Relaxed structures: Ti4MoRh3

In Ti4MoRh3, a fraction x of the Mo atoms was replaced by W. Every composition used one cell of 16 atoms with 2 of these sites, and the atoms and the lattice relaxed.

Ti8MoWRh6 (I4/mmm), relaxed in PBEsol (VASP):
{"group": "I4/mmm", "cell": {"a": 4.387, "c": 24.382}, "sites": [["Mo", "2b", 0, 0, 0.5], ["Rh", "4e", 0, 0, 0.1285], ["Rh", "4e", 0, 0, 0.25], ["Rh", "4e", 0, 0, 0.3716], ["Ti", "8g", 0, 0.5, 0.062], ["Ti", "8g", 0, 0.5, 0.1879], ["W", "2a", 0, 0, 0]]}

Ti4WRh3 (P4/mmm), relaxed in r2SCAN (VASP):
{"group": "P4/mmm", "cell": {"a": 3.129, "c": 12.308}, "sites": [["Rh", "1d", 0.5, 0.5, 0.5], ["Rh", "2h", 0.5, 0.5, 0.2579], ["Ti", "2g", 0, 0, 0.1246], ["Ti", "2g", 0, 0, 0.3759], ["W", "1c", 0.5, 0.5, 0]]}

Ti4WRh3 (P4/mmm), relaxed in PBEsol (VASP):
{"group": "P4/mmm", "cell": {"a": 3.102, "c": 12.21}, "sites": [["Rh", "1d", 0.5, 0.5, 0.5], ["Rh", "2h", 0.5, 0.5, 0.2573], ["Ti", "2g", 0, 0, 0.1248], ["Ti", "2g", 0, 0, 0.3762], ["W", "1c", 0.5, 0.5, 0]]}
